Relaxed structures: ZrTiH2

A uniaxial stress strained ZrTiH2 along [010]. Positive strain is tensile. Indices refer to the conventional cell of the ordered crystal (Pmmm). On the tetragonal axes of the simpler crystal in which Ti and Zr aren't told apart, [010] is of the type <100>. The atoms and the rest of the lattice relaxed, so that the only stress is the imposed one.

ZrTiH2 (Pmmm), +1% uniaxial strain along [010], relaxed in PBEsol (GPAW):
{"group": "Pmmm", "cell": {"a": 3.02, "b": 3.13, "c": 4.741}, "sites": [["H", "2q", 0, 0, 0.2324], ["Ti", "1b", 0.5, 0, 0], ["Zr", "1g", 0, 0.5, 0.5]]}

ZrTiH2 (Pmmm), +2% uniaxial strain along [010], relaxed in PBEsol (GPAW):
{"group": "Pmmm", "cell": {"a": 3.02, "b": 3.161, "c": 4.714}, "sites": [["H", "2q", 0, 0, 0.2343], ["Ti", "1b", 0.5, 0, 0], ["Zr", "1g", 0, 0.5, 0.5]]}

ZrTiH2 (Pmmm), +3% uniaxial strain along [010], relaxed in PBEsol (GPAW):
{"group": "Pmmm", "cell": {"a": 3.021, "b": 3.192, "c": 4.684}, "sites": [["H", "2q", 0, 0, 0.2363], ["Ti", "1b", 0.5, 0, 0], ["Zr", "1g", 0, 0.5, 0.5]]}

ZrTiH2 (Pmmm), +3% uniaxial strain along [010], other dimensions held, relaxed in PBEsol (GPAW):
{"group": "Pmmm", "cell": {"a": 3.022, "b": 3.192, "c": 4.765}, "sites": [["H", "2q", 0, 0, 0.236], ["Ti", "1b", 0.5, 0, 0], ["Zr", "1g", 0, 0.5, 0.5]]}
